Crystal record: MoW5CoIr (Pmm2)

This crystal was built from Mo6RuIr (Pm-3) by replacing Ru by Co, then replacing 83.3% of the Mo by W in an ordered pattern.

Structure relaxed by PBE in the program VASP. Relaxed separately: the machine-learned potential PET-OMat-S.

Computing times, on virtual CPUs of a shared server
Method | k-points | One run
PBE (VASP) | 8×8×8 | 2.9 min on 12 CPUs
PET-OMat-S | n/a | under 1 s on 1 CPU
One run is the wall time to compute the 8-atom cell from scratch, at fixed geometry with those k-points, plus any analysis of its bands, orbitals and charges, which differs between methods.

The density of states is a broadened average over interpolated bands, and can be 20% or more from the value at the Fermi level itself. The spins were started parallel, and another order may lie lower.

The crystal is orthorhombic (Pmm2). Its primitive cell in extended XYZ format, in Å:
8
Lattice="-3.4982 2.0197 2.8563 0 -4.0684 2.8768 3.5226 2.0338 2.8762" pbc="T T T"
W 2.646 -0.503 3.604
W -1.749 -0.001 2.142
W -0.871 2.536 3.587
W 0.87 -1.528 2.154
W -1.749 -2.048 3.59
Mo 0.895 1.517 2.145
Co -3.489 2.014 2.849
Ir 0.009 -0.006 4.307

Formation energy (eV/atom): PBE gives 0.055, PET-OMat-S gives 0.064
Spin moment per atom (μB): PBE gives 0.16
Volume per atom (Å³): PBE gives 15.35, PET-OMat-S gives 15.35
Bulk modulus (GPa): PET-OMat-S gives 276
Density of states within 0.4 eV of E_F (states/eV per atom): PBE gives 1.11

It has no band gap in PBE, and the states at the Fermi level are mainly W d and Co d.

At 0 K, PET-OMat-S finds no imaginary vibration in a supercell of 64 atoms. In PBE it is unstable against its elements.